Relaxed structures: HfRh3

In HfRh3, one Hf atom in 8 was replaced by Ti, Zr or Ta. All runs used one cell of 32 atoms, in which the atoms and the lattice relaxed.

Ti substituting for Hf in HfRh3 (Pm-3m), 1 in 8, relaxed in r2SCAN (VASP):
{"group": "Pm-3m", "cell": {"a": 7.804}, "sites": [["Hf", "1b", 0.5, 0.5, 0.5], ["Hf", "3c", 0, 0.5, 0.5], ["Hf", "3d", 0, 0, 0.5], ["Rh", "12i", 0, 0.2469, 0.2469], ["Rh", "12j", 0.2494, 0.2494, 0.5], ["Ti", "1a", 0, 0, 0]]}

Ti substituting for Hf in HfRh3 (Pm-3m), 1 in 8, relaxed in PBE (VASP):
{"group": "Pm-3m", "cell": {"a": 7.858}, "sites": [["Hf", "1b", 0.5, 0.5, 0.5], ["Hf", "3c", 0, 0.5, 0.5], ["Hf", "3d", 0, 0, 0.5], ["Rh", "12i", 0, 0.2467, 0.2467], ["Rh", "12j", 0.2494, 0.2494, 0.5], ["Ti", "1a", 0, 0, 0]]}

Zr substituting for Hf in HfRh3 (Pm-3m), 1 in 8, relaxed in r2SCAN (VASP):
{"group": "Pm-3m", "cell": {"a": 7.83}, "sites": [["Hf", "1b", 0.5, 0.5, 0.5], ["Hf", "3c", 0, 0.5, 0.5], ["Hf", "3d", 0, 0, 0.5], ["Rh", "12i", 0, 0.251, 0.251], ["Rh", "12j", 0.25, 0.25, 0.5], ["Zr", "1a", 0, 0, 0]]}

Ta substituting for Hf in HfRh3 (Pm-3m), 1 in 8, relaxed in r2SCAN (VASP):
{"group": "Pm-3m", "cell": {"a": 7.814}, "sites": [["Hf", "1b", 0.5, 0.5, 0.5], ["Hf", "3c", 0, 0.5, 0.5], ["Hf", "3d", 0, 0, 0.5], ["Rh", "12i", 0, 0.2475, 0.2475], ["Rh", "12j", 0.2495, 0.2495, 0.5], ["Ta", "1a", 0, 0, 0]]}

Ta substituting for Hf in HfRh3 (Pm-3m), 1 in 8, relaxed in PBE (VASP):
{"group": "Pm-3m", "cell": {"a": 7.867}, "sites": [["Hf", "1b", 0.5, 0.5, 0.5], ["Hf", "3c", 0, 0.5, 0.5], ["Hf", "3d", 0, 0, 0.5], ["Rh", "12i", 0, 0.2474, 0.2474], ["Rh", "12j", 0.2495, 0.2495, 0.5], ["Ta", "1a", 0, 0, 0]]}
